Relaxed structures: TiOsP

In TiOsP, every P atom was replaced by As or Sb. Each began in the structure of TiOsP, and the atoms and the lattice relaxed within its symmetry.

TiOsP (P-62m), relaxed in PBEsol (VASP):
{"group": "P-62m", "cell": {"a": 6.217, "c": 3.68}, "sites": [["Os", "3f", 0, 0.7479, 0], ["P", "1b", 0, 0, 0.5], ["P", "2c", "1/3", "2/3", 0], ["Ti", "3g", 0, 0.416, 0.5]]}

TiOsSb (P31m), relaxed in r2SCAN (VASP):
{"group": "P31m", "cell": {"a": 6.587, "c": 4.359}, "sites": [["Os", "3c", 0, 0.7487, 0.8896], ["Sb", "1a", 0, 0, 0.4013], ["Sb", "2b", "1/3", "2/3", 0.0914], ["Ti", "3c", 0, 0.4295, 0.5824]]}

TiOsAs (P31m), held on the lattice of TiOsP, relaxed in PBEsol (VASP):
{"group": "P31m", "cell": {"a": 6.216, "c": 3.68}, "sites": [["As", "1a", 0, 0, 0.4994], ["As", "2b", "1/3", "2/3", 0.0007], ["Os", "3c", 0, 0.7494, 0.9993], ["Ti", "3c", 0, 0.4182, 0.5004]]}
